Relaxed structures: Cs3AuO

Films of Cs3AuO with (10-10) faces were cut to different thicknesses. Each has the bulk's composition, and bare surfaces. The in-plane lattice was held at the bulk's, and all atoms relaxed.

Cs3AuO (P63/mmc), relaxed in PBEsol (Quantum ESPRESSO):
{"group": "P6_3/mmc", "cell": {"a": 7.699, "c": 6.94}, "sites": [["Au", "2d", "1/3", "2/3", 0.75], ["Cs", "6h", 0.1605, 0.3211, 0.25], ["O", "2a", 0, 0, 0]]}

The (10-10) surface of Cs3AuO (P63/mmc), 6.7 Å film, relaxed in r2SCAN (VASP):
10
Lattice="7.8624 0 0 0 7.0993 0 0 0 17.4578" pbc="T T F"
Cs 3.931 5.324 6.591
Au 0 5.324 6.813
Cs 1.998 1.775 7.625
Cs 5.865 1.775 7.625
O 3.931 0 8.729
O 3.931 3.55 8.729
Cs 1.998 5.324 9.833
Cs 5.865 5.324 9.833
Au 0 1.775 10.645
Cs 3.931 1.775 10.867

The (10-10) surface of Cs3AuO (P63/mmc), 6.7 Å film, relaxed in PBEsol (Quantum ESPRESSO):
10
Lattice="7.7029 0 0 0 6.9456 0 0 0 17.4578" pbc="T T F"
Cs 3.851 5.209 6.632
Au 0 5.209 6.889
Cs 1.949 1.736 7.646
Cs 5.754 1.736 7.646
O 3.851 0 8.729
O 3.851 3.473 8.729
Cs 1.949 5.209 9.812
Cs 5.754 5.209 9.812
Au 0 1.736 10.568
Cs 3.851 1.736 10.825

The (10-10) surface of Cs3AuO (P63/mmc), 13.4 Å film, relaxed in r2SCAN (VASP):
20
Lattice="7.8624 0 0 0 7.0993 0 0 0 24.1446" pbc="T T F"
Cs 3.931 5.324 6.469
Au 0 5.324 6.762
Cs 1.975 1.775 7.596
Cs 5.888 1.775 7.596
O 3.931 0.014 8.598
O 3.931 3.536 8.598
Cs 2.062 5.324 9.771
Cs 5.8 5.324 9.771
Cs 3.931 1.775 10.797
Au 0 1.775 10.938
Au 3.931 5.324 13.206
Cs 0 5.324 13.348
Cs 1.869 1.775 14.373
Cs 5.994 1.775 14.373
O 0 3.563 15.547
O 0 7.086 15.547
Cs 1.957 5.324 16.549
Cs 5.906 5.324 16.549
Au 3.931 1.775 17.383
Cs 0 1.775 17.676

The (10-10) surface of Cs3AuO (P63/mmc), 13.4 Å film, relaxed in PBEsol (Quantum ESPRESSO):
20
Lattice="7.7029 0 0 0 6.9456 0 0 0 24.1446" pbc="T T F"
Cs 3.851 5.209 6.588
Au 0 5.209 6.935
Cs 1.924 1.736 7.7
Cs 5.779 1.736 7.7
O 3.851 0.014 8.673
O 3.851 3.459 8.673
Cs 2.018 5.209 9.836
Cs 5.685 5.209 9.836
Cs 3.851 1.736 10.832
Au 0 1.736 10.96
Au 3.851 5.209 13.185
Cs 0 5.209 13.313
Cs 1.834 1.736 14.309
Cs 5.869 1.736 14.309
O 0 3.487 15.472
O 0 6.932 15.472
Cs 1.927 5.209 16.445
Cs 5.776 5.209 16.445
Au 3.851 1.736 17.21
Cs 0 1.736 17.557

The (10-10) surface of Cs3AuO (P63/mmc), 20.1 Å film, relaxed in r2SCAN (VASP):
30
Lattice="7.8624 0 0 0 7.0993 0 0 0 30.8314" pbc="T T F"
Cs 3.931 5.324 6.394
Au 0 5.324 6.705
Cs 1.974 1.775 7.522
Cs 5.888 1.775 7.522
O 3.931 0.014 8.522
O 3.931 3.535 8.522
Cs 2.064 5.324 9.697
Cs 5.798 5.324 9.697
Cs 3.931 1.775 10.723
Au 0 1.775 10.867
Cs 0 5.324 13.237
Au 3.931 5.324 13.159
Cs 1.888 1.775 14.322
Cs 5.975 1.775 14.322
O 0 0 15.416
O 0 3.55 15.416
Cs 1.888 5.324 16.51
Cs 5.975 5.324 16.51
Cs 0 1.775 17.594
Au 3.931 1.775 17.672
Au 0 5.324 19.964
Cs 3.931 5.324 20.109
Cs 2.064 1.775 21.134
Cs 5.798 1.775 21.134
O 3.931 3.564 22.309
O 3.931 7.085 22.309
Cs 1.974 5.324 23.309
Cs 5.888 5.324 23.309
Au 0 1.775 24.127
Cs 3.931 1.775 24.437

The (10-10) surface of Cs3AuO (P63/mmc), 20.1 Å film, relaxed in PBEsol (Quantum ESPRESSO):
30
Lattice="7.7029 0 0 0 6.9456 0 0 0 30.8314" pbc="T T F"
Cs 3.851 5.209 6.597
Au 0 5.209 6.943
Cs 1.924 1.736 7.713
Cs 5.779 1.736 7.713
O 3.851 0.015 8.683
O 3.851 3.458 8.683
Cs 2.019 5.209 9.843
Cs 5.684 5.209 9.843
Cs 3.851 1.736 10.845
Au 0 1.736 10.98
Au 3.851 5.209 13.208
Cs 0 5.209 13.279
Cs 1.855 1.736 14.342
Cs 5.848 1.736 14.342
O 0 0 15.416
O 0 3.473 15.416
Cs 1.855 5.209 16.49
Cs 5.848 5.209 16.49
Cs 0 1.736 17.552
Au 3.851 1.736 17.624
Au 0 5.209 19.851
Cs 3.851 5.209 19.987
Cs 2.019 1.736 20.988
Cs 5.684 1.736 20.988
O 3.851 3.488 22.148
O 3.851 6.931 22.148
Cs 1.924 5.209 23.118
Cs 5.779 5.209 23.118
Au 0 1.736 23.889
Cs 3.851 1.736 24.234
